Relaxed structures: CaSn2S5

Sheets with different numbers of (010) layers were taken from layered CaSn2S5, stacked as in the bulk. Indices refer to the conventional cell of the ordered crystal (Pmmn). Each sheet stands free in vacuum, and its atoms and in-plane lattice relaxed.

CaSn2S5 (Pmmn), relaxed in r2SCAN+rVV10:
{"group": "Pmmn", "origin": 2, "cell": {"a": 3.816, "b": 17.375, "c": 6.461}, "sites": [["Ca", "2a", 0.25, 0.25, 0.0328], ["S", "2b", 0.25, 0.75, 0.3029], ["S", "4e", 0.25, 0.0659, 0.6836], ["S", "4e", 0.25, 0.6396, 0.8456], ["Sn", "4e", 0.25, 0.6245, 0.4892]]}

A sheet of CaSn2S5 (Pmmn), 1 layer, relaxed in r2SCAN+D3(BJ):
8
Lattice="6.506 0 0 0 3.7973 0 0 0 19.4782" pbc="T T F"
S 2.138 0 6.476
Sn 3.163 1.899 7.579
S 5.468 1.899 7.822
Ca 6.252 0 9.739
S 1.931 1.899 9.739
S 5.468 1.899 11.656
Sn 3.163 1.899 11.9
S 2.138 0 13.002

A sheet of CaSn2S5 (Pmmn), 1 layer, relaxed in rVV10:
8
Lattice="6.5317 0 0 0 3.846 0 0 0 19.4782" pbc="T T F"
S 2.119 0 6.423
Sn 3.179 1.923 7.54
S 5.521 1.923 7.8
Ca 6.278 0 9.739
S 1.922 1.923 9.739
S 5.521 1.923 11.679
Sn 3.179 1.923 11.938
S 2.119 0 13.055

A sheet of CaSn2S5 (Pmmn), 1 layer, relaxed in r2SCAN+rVV10:
8
Lattice="6.5016 0 0 0 3.7962 0 0 0 19.4782" pbc="T T F"
S 2.131 0 6.479
Sn 3.161 1.898 7.578
S 5.468 1.898 7.819
Ca 6.25 0 9.739
S 1.931 1.898 9.739
S 5.468 1.898 11.659
Sn 3.161 1.898 11.9
S 2.131 0 12.999

A sheet of CaSn2S5 (Pmmn), 2 layers, relaxed in r2SCAN+D3(BJ):
16
Lattice="6.4832 0 0 0 3.8041 0 0 0 28.1903" pbc="T T F"
S 2.086 0 6.482
Sn 3.119 1.902 7.575
S 5.426 1.902 7.799
Ca 6.208 0 9.712
S 1.903 1.902 9.741
S 5.423 1.902 11.63
Sn 3.124 1.902 11.915
S 2.028 0 12.954
S 4.455 1.902 15.237
Sn 3.359 0 16.276
S 1.06 0 16.56
S 4.58 0 18.449
Ca 0.275 1.902 18.479
S 1.057 0 20.391
Sn 3.365 0 20.615
S 4.397 1.902 21.708

A sheet of CaSn2S5 (Pmmn), 2 layers, relaxed in rVV10:
16
Lattice="6.5073 0 0 0 3.857 0 0 0 28.1903" pbc="T T F"
S 2.093 0 6.426
Sn 3.159 1.929 7.533
S 5.503 1.929 7.777
Ca 6.259 0 9.71
S 1.918 1.929 9.737
S 5.498 1.929 11.655
Sn 3.159 1.929 11.955
S 2.005 0 12.99
S 4.503 1.929 15.2
Sn 3.348 0 16.235
S 1.01 0 16.536
S 4.589 0 18.453
Ca 0.249 1.929 18.48
S 1.004 0 20.413
Sn 3.349 0 20.657
S 4.414 1.929 21.765

A sheet of CaSn2S5 (Pmmn), 2 layers, relaxed in r2SCAN+rVV10:
16
Lattice="6.4796 0 0 0 3.8056 0 0 0 28.1903" pbc="T T F"
S 2.069 0 6.504
Sn 3.115 1.903 7.586
S 5.425 1.903 7.789
Ca 6.212 0 9.702
S 1.907 1.903 9.755
S 5.43 1.903 11.628
Sn 3.132 1.903 11.929
S 2.03 0 12.965
S 4.449 1.903 15.225
Sn 3.348 0 16.262
S 1.049 0 16.563
S 4.573 0 18.435
Ca 0.268 1.903 18.488
S 1.054 0 20.401
Sn 3.365 0 20.604
S 4.411 1.903 21.686

A sheet of CaSn2S5 (Pmmn), 3 layers, relaxed in r2SCAN+D3(BJ):
24
Lattice="6.4758 0 0 0 3.8068 0 0 0 36.9024" pbc="T T F"
S 2.116 0 6.481
Sn 3.144 1.903 7.576
S 5.45 1.903 7.811
Ca 6.227 0 9.725
S 1.926 1.903 9.741
S 5.441 1.903 11.643
Sn 3.141 1.903 11.917
S 2.039 0 12.949
S 4.442 1.903 15.245
Sn 3.338 0 16.274
S 1.036 0 16.538
S 4.547 0 18.451
Ca 0.245 1.903 18.451
S 1.036 0 20.364
Sn 3.338 0 20.628
S 4.442 1.903 21.658
S 2.039 0 23.953
Sn 3.141 1.903 24.985
S 5.441 1.903 25.259
Ca 6.227 0 27.178
S 1.926 1.903 27.161
S 5.45 1.903 29.092
Sn 3.144 1.903 29.326
S 2.116 0 30.422

A sheet of CaSn2S5 (Pmmn), 3 layers, relaxed in rVV10:
24
Lattice="6.501 0 0 0 3.8619 0 0 0 36.9024" pbc="T T F"
S 2.162 0 6.416
Sn 3.208 1.931 7.537
S 5.548 1.931 7.819
S 1.954 1.931 9.735
Ca 6.291 0 9.754
S 5.519 1.931 11.695
Sn 3.176 1.931 11.96
S 1.999 0 12.97
S 4.444 1.931 15.211
Sn 3.278 0 16.231
S 0.936 0 16.513
S 4.507 0 18.451
Ca 0.169 1.931 18.451
S 0.936 0 20.39
Sn 3.278 0 20.671
S 4.444 1.931 21.692
S 1.999 0 23.932
Sn 3.176 1.931 24.942
S 5.519 1.931 25.207
Ca 6.291 0 27.148
S 1.954 1.931 27.167
S 5.548 1.931 29.084
Sn 3.208 1.931 29.366
S 2.162 0 30.487

A sheet of CaSn2S5 (Pmmn), 3 layers, relaxed in r2SCAN+rVV10:
24
Lattice="6.4737 0 0 0 3.8084 0 0 0 36.9024" pbc="T T F"
S 2.103 0 6.5
Sn 3.142 1.904 7.586
S 5.451 1.904 7.803
Ca 6.231 0 9.718
S 1.931 1.904 9.754
S 5.45 1.904 11.643
Sn 3.15 1.904 11.93
S 2.044 0 12.961
S 4.441 1.904 15.246
Sn 3.328 0 16.271
S 1.025 0 16.534
S 4.535 0 18.451
Ca 0.235 1.904 18.451
S 1.025 0 20.369
Sn 3.328 0 20.632
S 4.441 1.904 21.656
S 2.044 0 23.942
Sn 3.15 1.904 24.972
S 5.45 1.904 25.259
S 1.931 1.904 27.149
Ca 6.231 0 27.184
S 5.451 1.904 29.099
Sn 3.142 1.904 29.316
S 2.103 0 30.402
